Crystal record: Ag3Au5Sn (Imm2)

This crystal was modelled from Ag8Sn (I4/mmm) by replacing 62.5% of the Ag by Au in an ordered pattern.

We optimised the atoms and lattice with plane-wave r2SCAN in our DFT code, keeping the symmetry. For comparison we relaxed it with the hybrid HSE06 (our DFT code), PBEsol (our DFT code) and the machine-learned potential PET-OMAD-S.

Computing times, on virtual CPUs of a shared AMD EPYC server
Method | k-points | One run
r2SCAN (our DFT code) | 8×8×8 | 3.2 min on 1 CPU
r2SCAN (VASP) | 8×8×8 | not given
PBEsol (our DFT code) | 8×8×8 | 2.4 min on 1 CPU
MS-B86bl (VASP) | 8×8×8 | not given
r2SCAN+SOC (our DFT code) | 8×8×8 | 1.9 min on 4 CPUs
HSE06 (our DFT code) | 8×8×8 | 82 s on 16 CPUs
PET-OMAD-S | n/a | under 1 s on 1 CPU
One run is the wall time to compute the 9-atom cell from scratch, at fixed geometry with those k-points, plus any analysis of its bands, orbitals and charges, which differs between methods.

HSE06 tends to make a metal's bands too wide and its moments too large, so a GGA is often nearer to measurement. The density of states is a broadened average over interpolated bands, and can be 20% or more from the value at the Fermi level itself.

Method | Formation energy (eV/atom) | Volume per atom (Å³) | Bulk modulus (GPa) | Density of states within 0.4 eV of E_F (states/eV per atom)
r2SCAN | −0.048 | 18.07 | n/a | 0.26
HSE06 | −0.057 | 18.17 | n/a | 0.22
PBEsol | −0.066 | 17.48 | n/a | 0.29
PET-OMAD-S | −0.052 | 17.47 | 125 | n/a

It has no band gap in r2SCAN. It has none in HSE06 either.

At 0 K, PET-OMAD-S finds no imaginary vibration in a supercell of 72 atoms. Its r2SCAN energy of mixing from Ag8Sn and Au8Sn in the I4/mmm structure is −59 meV/atom.

{"space_group": "Imm2 (No. 44)", "abc_angstrom": [4.018, 9.023, 8.97], "angles": [90, 90, 90], "sites": [["Au", "4d", 0, 0.3331, 0.3311], ["Au", "4d", 0, 0.3278, 0.6687], ["Ag", "4d", 0, 0.3373, 0.9994], ["Au", "2a", 0, 0, 0.3372], ["Ag", "2a", 0, 0, 0.6619], ["Sn", "2a", 0, 0, 0.0024]]}